Relaxed structures: Ge3Si7

Biaxial strain was applied to Ge3Si7 in the (0001) plane. Positive strain is tensile. Indices refer to the conventional cell of the ordered crystal (R3m). On the cubic axes of the simpler crystal in which Si and Ge aren't told apart, (0001) is of the type {111}. The atoms and the rest of the lattice relaxed, so that the only stress is the imposed one.

Ge3Si7 (R3m), relaxed in PBE (VASP):
{"group": "R3m", "cell": {"a": 3.92, "c": 47.993}, "sites": [["Ge", "3a", 0, 0, 0.0504], ["Ge", "3a", 0, 0, 0.6496], ["Ge", "3a", 0, 0, 0.85], ["Si", "3a", 0, 0, 0.101], ["Si", "3a", 0, 0, 0.2498], ["Si", "3a", 0, 0, 0.2991], ["Si", "3a", 0, 0, 0.4502], ["Si", "3a", 0, 0, 0.4995], ["Si", "3a", 0, 0, 0.7], ["Si", "3a", 0, 0, 0.9005]]}

Ge3Si7 (R3m), -1.5% biaxial strain in the (0001) plane, relaxed in PBE (VASP):
{"group": "R3m", "cell": {"a": 3.862, "c": 48.274}, "sites": [["Ge", "3a", 0, 0, 0.1498], ["Ge", "3a", 0, 0, 0.3502], ["Ge", "3a", 0, 0, 0.9494], ["Si", "3a", 0, 0, 0.0996], ["Si", "3a", 0, 0, 0.3002], ["Si", "3a", 0, 0, 0.5007], ["Si", "3a", 0, 0, 0.5496], ["Si", "3a", 0, 0, 0.7011], ["Si", "3a", 0, 0, 0.75], ["Si", "3a", 0, 0, 0.8992]]}

Ge3Si7 (R3m), +1.5% biaxial strain in the (0001) plane, relaxed in PBE (VASP):
{"group": "R3m", "cell": {"a": 3.979, "c": 47.736}, "sites": [["Ge", "3a", 0, 0, 0.0502], ["Ge", "3a", 0, 0, 0.6494], ["Ge", "3a", 0, 0, 0.8498], ["Si", "3a", 0, 0, 0.1011], ["Si", "3a", 0, 0, 0.2497], ["Si", "3a", 0, 0, 0.2992], ["Si", "3a", 0, 0, 0.4501], ["Si", "3a", 0, 0, 0.4997], ["Si", "3a", 0, 0, 0.7001], ["Si", "3a", 0, 0, 0.9007]]}

Ge3Si7 (R3m), +3% biaxial strain in the (0001) plane, relaxed in PBE (VASP):
{"group": "R3m", "cell": {"a": 4.038, "c": 47.501}, "sites": [["Ge", "3a", 0, 0, 0.1503], ["Ge", "3a", 0, 0, 0.3508], ["Ge", "3a", 0, 0, 0.9499], ["Si", "3a", 0, 0, 0.0991], ["Si", "3a", 0, 0, 0.2997], ["Si", "3a", 0, 0, 0.5002], ["Si", "3a", 0, 0, 0.55], ["Si", "3a", 0, 0, 0.7006], ["Si", "3a", 0, 0, 0.7505], ["Si", "3a", 0, 0, 0.8987]]}

Ge3Si7 (R3m), +3% biaxial strain in the (0001) plane, other dimensions held, relaxed in PBE (VASP):
{"group": "R3m", "cell": {"a": 4.038, "c": 47.993}, "sites": [["Ge", "3a", 0, 0, 0.1503], ["Ge", "3a", 0, 0, 0.3507], ["Ge", "3a", 0, 0, 0.9499], ["Si", "3a", 0, 0, 0.0992], ["Si", "3a", 0, 0, 0.2998], ["Si", "3a", 0, 0, 0.5003], ["Si", "3a", 0, 0, 0.5499], ["Si", "3a", 0, 0, 0.7007], ["Si", "3a", 0, 0, 0.7504], ["Si", "3a", 0, 0, 0.8988]]}
